Relaxed structures: CoPtPdNi

One point defect at a time was put into CoPtPdNi: Co vacancy; Ni-on-Pt antisite; C interstitial. The perfect cell has 32 atoms. Its lattice was held, and the atoms relaxed.

A neutral Co vacancy in CoPtPdNi (I-4m2), 32-atom cell, spin-polarized, relaxed in PBEsol:
{"group": "I-4m2", "cell": {"a": 7.521, "c": 14.44}, "sites": [["Co", "2b", 0, 0, 0.5], ["Co", "4f", 0, 0.5, 0.5002], ["Co", "8h", 0.2487, 0.2513, 0.25], ["Ni", "2c", 0, 0.5, 0.25], ["Ni", "2d", 0, 0.5, 0.75], ["Ni", "4e", 0, 0, 0.2483], ["Ni", "8g", 0.247, 0.247, 0.5], ["Pd", "8i", 0, 0.2453, 0.1216], ["Pd", "8i", 0, 0.2487, 0.6257], ["Pt", "8i", 0, 0.2513, 0.8759], ["Pt", "8i", 0, 0.2523, 0.3745]]}

A neutral Ni-on-Pt antisite in CoPtPdNi (I-4m2), 32-atom cell, spin-polarized, relaxed in PBEsol:
{"group": "I-4m2", "cell": {"a": 7.521, "c": 14.44}, "sites": [["Co", "8i", 0, 0.2499, 0.3744], ["Co", "8i", 0, 0.2545, 0.8739], ["Ni", "2d", 0, 0.5, 0.75], ["Ni", "8i", 0, 0.2497, 0.1257], ["Ni", "8i", 0, 0.2554, 0.6261], ["Pd", "2a", 0, 0, 0], ["Pd", "2b", 0, 0, 0.5], ["Pd", "4f", 0, 0.5, 0.0007], ["Pd", "8h", 0.2452, 0.2548, 0.75], ["Pt", "2c", 0, 0.5, 0.25], ["Pt", "4e", 0, 0, 0.2503], ["Pt", "8g", 0.2499, 0.2499, 0.5]]}

A neutral C interstitial in CoPtPdNi (I-4m2), 32-atom cell, spin-polarized, relaxed in PBEsol:
33
Lattice="7.5212 0 0 0 7.5212 0 3.7606 3.7606 7.22" pbc="T T T"
Ni 1.858 1.829 0.026
Ni 5.619 1.905 0.029
Co 3.744 3.773 0.03
Co 7.494 3.773 0.03
Ni 5.619 5.64 0.029
Ni 1.858 5.716 0.026
Co 0.04 7.533 0.027
Co 3.676 7.533 0.027
Pt 3.722 1.875 1.849
Pt 7.515 1.875 1.849
Pd 1.858 3.773 1.758
Pt 3.722 5.67 1.849
Pt 7.515 5.67 1.849
Pd 5.619 7.533 1.765
Pd 1.858 7.533 1.917
Pd 5.619 3.773 2.002
Co 9.379 1.993 3.622
Ni 3.664 3.773 3.638
Ni 7.574 3.773 3.638
Co 9.379 5.553 3.622
Co 5.619 5.725 3.638
Ni 3.839 7.533 3.626
Ni 7.398 7.533 3.626
Co 5.619 9.342 3.638
Pt 9.379 7.533 5.188
Pt 5.619 3.773 5.37
Pd 3.753 5.639 5.423
Pd 7.485 5.639 5.423
Pd 3.753 9.427 5.423
Pd 7.485 9.427 5.423
Pt 9.379 3.773 5.502
Pt 5.619 7.533 5.508
C 9.379 7.533 7.176
